Relaxed structures: TiS

The amount of Se in TiS was varied, by putting it in place of one S atom in cells of 48, 32 and 16 atoms. In each cell the atoms and the lattice relaxed.

TiS (P63/mmc), relaxed in HSE12 (our DFT code):
{"group": "P6_3/mmc", "cell": {"a": 3.202, "c": 6.45}, "sites": [["S", "2c", "1/3", "2/3", 0.25], ["Ti", "2a", 0, 0, 0]]}

Se substituting for S in TiS (P63/mmc), 4.17% Se, relaxed in r2SCAN (our DFT code):
{"group": "R32", "cell": {"a": 11.346, "c": 19.284}, "sites": [["S", "6c", 0, 0, 0.3328], ["S", "9d", 0, 0.4997, 0], ["S", "9e", 0, 0.1665, 0.5], ["S", "9e", 0, 0.6686, 0.5], ["S", "18f", 0.0003, 0.1672, 0.8337], ["S", "18f", 0.0013, 0.501, 0.3335], ["Se", "3a", 0, 0, 0], ["Ti", "18f", 0.0001, 0.3332, 0.5833], ["Ti", "18f", 0.0001, 0.8339, 0.5835], ["Ti", "18f", 0.0003, 0.8334, 0.2497], ["Ti", "18f", 0.0005, 0.8274, 0.0845]]}

Se substituting for S in TiS (P63/mmc), 4.17% Se, relaxed in PBEsol (our DFT code):
{"group": "R32", "cell": {"a": 11.134, "c": 19.261}, "sites": [["S", "6c", 0, 0, 0.3329], ["S", "9d", 0, 0.4996, 0], ["S", "9e", 0, 0.1666, 0.5], ["S", "9e", 0, 0.6686, 0.5], ["S", "18f", 0.0004, 0.1671, 0.8335], ["S", "18f", 0.001, 0.5009, 0.3335], ["Se", "3a", 0, 0, 0], ["Ti", "18f", 0, 0.3335, 0.25], ["Ti", "18f", 0.0001, 0.834, 0.4165], ["Ti", "18f", 0.0004, 0.8284, 0.0847], ["Ti", "18f", 0.0005, 0.8335, 0.2498]]}

Se substituting for S in TiS (P63/mmc), 4.17% Se, relaxed in r2SCAN+SOC (our DFT code):
{"group": "R32", "cell": {"a": 11.339, "c": 19.296}, "sites": [["S", "6c", 0, 0, 0.3328], ["S", "9d", 0, 0.4997, 0], ["S", "9e", 0, 0.1665, 0.5], ["S", "9e", 0, 0.6686, 0.5], ["S", "18f", 0.0003, 0.1672, 0.8337], ["S", "18f", 0.0013, 0.5009, 0.3335], ["Se", "3a", 0, 0, 0], ["Ti", "18f", 0.0001, 0.3332, 0.5833], ["Ti", "18f", 0.0001, 0.8339, 0.5835], ["Ti", "18f", 0.0003, 0.8334, 0.2497], ["Ti", "18f", 0.0005, 0.8275, 0.0845]]}

Se substituting for S in TiS (P63/mmc), 4.17% Se, relaxed in HSE06 (our DFT code):
{"group": "R32", "cell": {"a": 11.155, "c": 19.383}, "sites": [["S", "6c", 0, 0, 0.1671], ["S", "9d", 0, 0.1666, 0], ["S", "9d", 0, 0.6685, 0], ["S", "9e", 0, 0.4995, 0.5], ["S", "18f", 0.0003, 0.1671, 0.3336], ["S", "18f", 0.0011, 0.5009, 0.8334], ["Se", "3b", 0, 0, 0.5], ["Ti", "18f", 0.0001, 0.834, 0.0834], ["Ti", "18f", 0.0001, 0.3332, 0.5834], ["Ti", "18f", 0.0003, 0.8338, 0.7498], ["Ti", "18f", 0.0005, 0.828, 0.5846]]}

Se substituting for S in TiS (P63/mmc), 4.17% Se, relaxed in HSE12 (our DFT code):
{"group": "R32", "cell": {"a": 11.121, "c": 19.382}, "sites": [["S", "6c", 0, 0, 0.167], ["S", "9d", 0, 0.1667, 0], ["S", "9d", 0, 0.6685, 0], ["S", "9e", 0, 0.4995, 0.5], ["S", "18f", 0.0003, 0.167, 0.3336], ["S", "18f", 0.0011, 0.5009, 0.8334], ["Se", "3b", 0, 0, 0.5], ["Ti", "18f", 0, 0.333, 0.5834], ["Ti", "18f", 0.0002, 0.8341, 0.0834], ["Ti", "18f", 0.0002, 0.8338, 0.7498], ["Ti", "18f", 0.0004, 0.8279, 0.5846]]}

Se substituting for S in TiS (P63/mmc), 6.25% Se, relaxed in r2SCAN (our DFT code):
{"group": "Fmm2", "cell": {"a": 12.868, "b": 13.119, "c": 11.357}, "sites": [["S", "4a", 0, 0, 0.4165], ["S", "8b", 0.25, 0.25, 0.0847], ["S", "8c", 0, 0.1249, 0.6658], ["S", "8c", 0, 0.1257, 0.1675], ["S", "8c", 0, 0.2486, 0.4172], ["S", "8d", 0.2477, 0, 0.0822], ["S", "16e", 0.2495, 0.1252, 0.8332], ["Se", "4a", 0, 0, 0.916], ["Ti", "8d", 0.125, 0, 0.2505], ["Ti", "8d", 0.1273, 0, 0.7433], ["Ti", "16e", 0.1249, 0.2499, 0.2501], ["Ti", "16e", 0.1255, 0.1243, 0.5002], ["Ti", "16e", 0.1264, 0.13, 0.0027]]}

Se substituting for S in TiS (P63/mmc), 6.25% Se, relaxed in PBEsol (our DFT code):
{"group": "Fmm2", "cell": {"a": 12.858, "b": 12.87, "c": 11.142}, "sites": [["S", "4a", 0, 0, 0.3336], ["S", "8b", 0.25, 0.25, 0.1652], ["S", "8c", 0, 0.1248, 0.084], ["S", "8c", 0, 0.1257, 0.5827], ["S", "8c", 0, 0.249, 0.3327], ["S", "8d", 0.2483, 0, 0.6679], ["S", "16e", 0.2498, 0.1251, 0.9168], ["Se", "4a", 0, 0, 0.8339], ["Ti", "8d", 0.125, 0, 0.4999], ["Ti", "8d", 0.1275, 0, 0.0055], ["Ti", "16e", 0.1248, 0.2498, 0.9996], ["Ti", "16e", 0.1254, 0.1245, 0.2499], ["Ti", "16e", 0.1267, 0.1291, 0.7477]]}

Se substituting for S in TiS (P63/mmc), 6.25% Se, relaxed in r2SCAN+SOC (our DFT code):
{"group": "Fmm2", "cell": {"a": 12.875, "b": 13.113, "c": 11.35}, "sites": [["S", "4a", 0, 0, 0.3335], ["S", "8b", 0.25, 0.25, 0.1653], ["S", "8c", 0, 0.1249, 0.0842], ["S", "8c", 0, 0.1257, 0.5825], ["S", "8c", 0, 0.2486, 0.3328], ["S", "8d", 0.2477, 0, 0.6678], ["S", "16e", 0.2495, 0.1252, 0.9168], ["Se", "4a", 0, 0, 0.834], ["Ti", "8d", 0.125, 0, 0.4995], ["Ti", "8d", 0.1273, 0, 0.0067], ["Ti", "16e", 0.1249, 0.2499, 0.4999], ["Ti", "16e", 0.1255, 0.1243, 0.2498], ["Ti", "16e", 0.1264, 0.1299, 0.7472]]}

Se substituting for S in TiS (P63/mmc), 6.25% Se, relaxed in HSE06 (our DFT code):
{"group": "Fmm2", "cell": {"a": 12.903, "b": 12.944, "c": 11.151}, "sites": [["S", "4a", 0, 0, 0.1663], ["S", "8b", 0.25, 0.25, 0.3346], ["S", "8c", 0, 0.2483, 0.832], ["S", "8d", 0.1248, 0, 0.4161], ["S", "8d", 0.1256, 0, 0.9174], ["S", "8d", 0.2489, 0, 0.1673], ["S", "16e", 0.1251, 0.2498, 0.5831], ["Se", "4a", 0, 0, 0.6663], ["Ti", "8c", 0, 0.125, 0.0001], ["Ti", "8c", 0, 0.1273, 0.4943], ["Ti", "16e", 0.1242, 0.1253, 0.25], ["Ti", "16e", 0.1292, 0.1266, 0.7524], ["Ti", "16e", 0.2499, 0.1249, 0.5004]]}

Se substituting for S in TiS (P63/mmc), 6.25% Se, relaxed in HSE12 (our DFT code):
{"group": "Fmm2", "cell": {"a": 12.899, "b": 12.934, "c": 11.095}, "sites": [["S", "4a", 0, 0, 0.5835], ["S", "8b", 0.25, 0.25, 0.4156], ["S", "8c", 0, 0.2483, 0.9181], ["S", "8d", 0.1248, 0, 0.3338], ["S", "8d", 0.1256, 0, 0.8324], ["S", "8d", 0.249, 0, 0.5825], ["S", "16e", 0.1251, 0.2497, 0.167], ["Se", "4a", 0, 0, 0.0836], ["Ti", "8c", 0, 0.1251, 0.75], ["Ti", "8c", 0, 0.1273, 0.2558], ["Ti", "16e", 0.1242, 0.1253, 0.5], ["Ti", "16e", 0.1291, 0.1266, 0.9975], ["Ti", "16e", 0.25, 0.1249, 0.2495]]}

Se substituting for S in TiS (P63/mmc), 12.5% Se, relaxed in r2SCAN (our DFT code):
{"group": "P-6m2", "cell": {"a": 6.586, "c": 6.448}, "sites": [["S", "1b", 0, 0, 0.5], ["S", "3j", 0.1665, 0.333, 0], ["S", "3k", 0.0012, 0.5006, 0.5], ["Se", "1e", "2/3", "1/3", 0], ["Ti", "2h", "1/3", "2/3", 0.2503], ["Ti", "6n", 0.3214, 0.1607, 0.2538]]}

Se substituting for S in TiS (P63/mmc), 12.5% Se, relaxed in PBEsol (our DFT code):
{"group": "P-6m2", "cell": {"a": 6.458, "c": 6.446}, "sites": [["S", "1b", 0, 0, 0.5], ["S", "3j", 0.1663, 0.3327, 0], ["S", "3k", 0.0011, 0.5006, 0.5], ["Se", "1e", "2/3", "1/3", 0], ["Ti", "2h", "1/3", "2/3", 0.2499], ["Ti", "6n", 0.3242, 0.1621, 0.2542]]}

Se substituting for S in TiS (P63/mmc), 12.5% Se, relaxed in LDA (GPAW):
{"group": "P-6m2", "cell": {"a": 6.411, "c": 6.395}, "sites": [["S", "1b", 0, 0, 0.5], ["S", "3j", 0.1663, 0.3327, 0], ["S", "3k", 0.0011, 0.5005, 0.5], ["Se", "1e", "2/3", "1/3", 0], ["Ti", "2h", "1/3", "2/3", 0.2499], ["Ti", "6n", 0.3245, 0.1622, 0.2542]]}

Se substituting for S in TiS (P63/mmc), 12.5% Se, relaxed in r2SCAN+SOC (our DFT code):
{"group": "P-6m2", "cell": {"a": 6.583, "c": 6.451}, "sites": [["S", "1b", 0, 0, 0.5], ["S", "3j", 0.1665, 0.333, 0], ["S", "3k", 0.0012, 0.5006, 0.5], ["Se", "1e", "2/3", "1/3", 0], ["Ti", "2h", "1/3", "2/3", 0.2503], ["Ti", "6n", 0.3215, 0.1607, 0.2538]]}

Se substituting for S in TiS (P63/mmc), 12.5% Se, relaxed in HSE06 (our DFT code):
{"group": "P-6m2", "cell": {"a": 6.471, "c": 6.487}, "sites": [["S", "1b", 0, 0, 0.5], ["S", "3j", 0.1665, 0.3331, 0], ["S", "3k", 0.0009, 0.5004, 0.5], ["Se", "1e", "2/3", "1/3", 0], ["Ti", "2h", "1/3", "2/3", 0.2503], ["Ti", "6n", 0.3239, 0.1619, 0.254]]}

Se substituting for S in TiS (P63/mmc), 12.5% Se, relaxed in HSE12 (our DFT code):
{"group": "P-6m2", "cell": {"a": 6.452, "c": 6.484}, "sites": [["S", "1b", 0, 0, 0.5], ["S", "3j", 0.1666, 0.3331, 0], ["S", "3k", 0.0008, 0.5004, 0.5], ["Se", "1e", "2/3", "1/3", 0], ["Ti", "2h", "1/3", "2/3", 0.2504], ["Ti", "6n", 0.3239, 0.162, 0.2539]]}
